Relaxed structures: PbGe2SiO8

In PbGe2SiO8, every Ge atom was replaced by C, Ti or Hf. Each began in the structure of PbGe2SiO8, and the atoms and the lattice relaxed within its symmetry.

PbHf2SiO8 (P3m1), held on the lattice of PbGe2SiO8, relaxed in PBEsol:
{"group": "P3m1", "cell": {"a": 5.708, "c": 9.544}, "sites": [["Hf", "1a", 0, 0, 0.9178], ["Hf", "1c", "2/3", "1/3", 0.0966], ["O", "1a", 0, 0, 0.7166], ["O", "1c", "2/3", "1/3", 0.2895], ["O", "3d", 0.2808, 0.1404, 0.4766], ["O", "3d", 0.3374, 0.1687, 0.9996], ["Pb", "1c", "2/3", "1/3", 0.4973], ["Si", "1a", 0, 0, 0.5536]]}
